Computed properties of Pt3Cd3Pb2 (Pmm2)

Pt3Cd3Pb2 was derived from Pt3Cd3Sn2 (Pmm2; itself made from Ag3Sn by substitution) by replacing Sn by Pb.

VASP relaxed the cell in PBEsol, with PBE PAW potentials (Cd, Pt, Pb_d), a 500 eV cutoff, Gaussian smearing of 0.1 eV.

Computing times, on virtual CPUs of a shared server
Method | k-points | One run
PBEsol (VASP) | 8×6×6 | 3.4 min on 2 CPUs
rSCAN (VASP) | 8×6×6 | 7.4 min on 2 CPUs
One run is the wall time to compute the 8-atom cell from scratch, at fixed geometry with those k-points, plus any analysis of its bands, orbitals and charges, which differs between methods.

A machine-learned potential finds that this structure, once disturbed, distorts and gains at least 67 meV per atom. The density of states is a broadened average over interpolated bands, and can be 20% or more from the value at the Fermi level itself.

The crystal is orthorhombic (Pmm2). Its primitive cell in extended XYZ format, in Å:
8
Lattice="4.3069 0 0 0 5.9964 0 0 0 6.2757" pbc="T T T"
Cd 0 2.998 1.581
Cd 0 1.471 5.442
Cd 0 4.525 5.442
Pb 0 0 2.446
Pb 2.153 2.998 3.728
Pt 2.153 0 4.556
Pt 2.153 1.392 0.954
Pt 2.153 4.604 0.954

Formation energy (eV/atom): PBEsol gives −0.050
Volume per atom (Å³): PBEsol gives 20.26
Density of states at E_F (states/eV per atom): PBEsol gives 0.36

It has no band gap in PBEsol. With 11×8×8 k-points in place of 8×6×6, PBEsol gives a density of states at E_F of 0.39 states/eV per atom. The machine-learned potential PET-OMat-S has no result, as it relaxes the parent to another structure.